Relaxed structures: Ta5Si3

The amount of Ge in Ta5Si3 was varied, by putting it in place of one Si atom (9-fold site) in cells of 32 and 16 atoms. In each cell the atoms and the lattice relaxed.

Ta5Si3 (I4/mcm), relaxed in PBE (GPAW):
{"group": "I4/mcm", "cell": {"a": 6.56, "c": 11.943}, "sites": [["Si", "4a", 0, 0, 0.25], ["Si", "8h", 0.1303, 0.3697, 0], ["Ta", "4c", 0, 0, 0], ["Ta", "16l", 0.1645, 0.3355, 0.3497]]}

Ge substituting for Si (9-fold site) in Ta5Si3 (I4/mcm), 8.33% Ge, relaxed in PBE (GPAW):
{"group": "Amm2", "cell": {"a": 9.291, "b": 11.95, "c": 9.295}, "sites": [["Ge", "2a", 0, 0, 0.383], ["Si", "2a", 0, 0, 0.1174], ["Si", "2b", 0.5, 0, 0.6206], ["Si", "2b", 0.5, 0, 0.8808], ["Si", "4c", 0.1304, 0, 0.75], ["Si", "4c", 0.3696, 0, 0.2501], ["Si", "8f", 0.2503, 0.2494, 0.4993], ["Ta", "4c", 0.2502, 0, 0], ["Ta", "4c", 0.252, 0, 0.5012], ["Ta", "4d", 0, 0.1504, 0.9144], ["Ta", "4d", 0, 0.1528, 0.5892], ["Ta", "4e", 0.5, 0.15, 0.4147], ["Ta", "4e", 0.5, 0.1504, 0.0856], ["Ta", "8f", 0.1656, 0.1514, 0.2477], ["Ta", "8f", 0.3357, 0.1502, 0.75]]}

Ge substituting for Si (9-fold site) in Ta5Si3 (I4/mcm), 16.7% Ge, relaxed in PBE (GPAW):
{"group": "Fmm2", "cell": {"a": 9.296, "b": 11.977, "c": 9.309}, "sites": [["Ge", "4a", 0, 0, 0.1335], ["Si", "4a", 0, 0, 0.8684], ["Si", "8b", 0.25, 0.25, 0.2486], ["Si", "8d", 0.1307, 0, 0.5001], ["Ta", "8c", 0, 0.1501, 0.6647], ["Ta", "8c", 0, 0.1529, 0.3392], ["Ta", "8d", 0.2482, 0, 0.7512], ["Ta", "16e", 0.1654, 0.1515, 0.9976]]}
